Relaxed structures: W2CSi

In W2CSi, every C atom was replaced by B or Ge. Each began in the structure of W2CSi, and the atoms and the lattice relaxed within its symmetry.

W2BSi (P-6m2), relaxed in r2SCAN (our DFT code):
{"group": "P-6m2", "cell": {"a": 2.973, "c": 6.789}, "sites": [["B", "1e", "2/3", "1/3", 0], ["Si", "1f", "2/3", "1/3", 0.5], ["W", "2g", 0, 0, 0.216]]}

W2BSi (P-6m2), relaxed in PBE (CP2K):
{"group": "P-6m2", "cell": {"a": 2.986, "c": 6.797}, "sites": [["B", "1e", "2/3", "1/3", 0], ["Si", "1f", "2/3", "1/3", 0.5], ["W", "2g", 0, 0, 0.2148]]}

W2GeSi (P-6m2), relaxed in r2SCAN (our DFT code):
{"group": "P-6m2", "cell": {"a": 3.166, "c": 7.061}, "sites": [["Ge", "1e", "2/3", "1/3", 0], ["Si", "1f", "2/3", "1/3", 0.5], ["W", "2g", 0, 0, 0.2583]]}

W2GeSi (P-6m2), relaxed in PBE (CP2K):
{"group": "P-6m2", "cell": {"a": 3.178, "c": 7.132}, "sites": [["Ge", "1e", "2/3", "1/3", 0], ["Si", "1f", "2/3", "1/3", 0.5], ["W", "2g", 0, 0, 0.2598]]}

W2BSi (P-6m2), held on the lattice of W2CSi, relaxed in PBEsol (our DFT code):
{"group": "P-6m2", "cell": {"a": 2.97, "c": 6.5}, "sites": [["B", "1e", "2/3", "1/3", 0], ["Si", "1f", "2/3", "1/3", 0.5], ["W", "2g", 0, 0, 0.2175]]}

W2BSi (P-6m2), held on the lattice of W2CSi, relaxed in r2SCAN (our DFT code):
{"group": "P-6m2", "cell": {"a": 2.989, "c": 6.488}, "sites": [["B", "1e", "2/3", "1/3", 0], ["Si", "1f", "2/3", "1/3", 0.5], ["W", "2g", 0, 0, 0.2182]]}

W2BSi (P-6m2), held on the lattice of W2CSi, relaxed in PBE (CP2K):
{"group": "P-6m2", "cell": {"a": 2.992, "c": 6.523}, "sites": [["B", "1e", "2/3", "1/3", 0], ["Si", "1f", "2/3", "1/3", 0.5], ["W", "2g", 0, 0, 0.217]]}
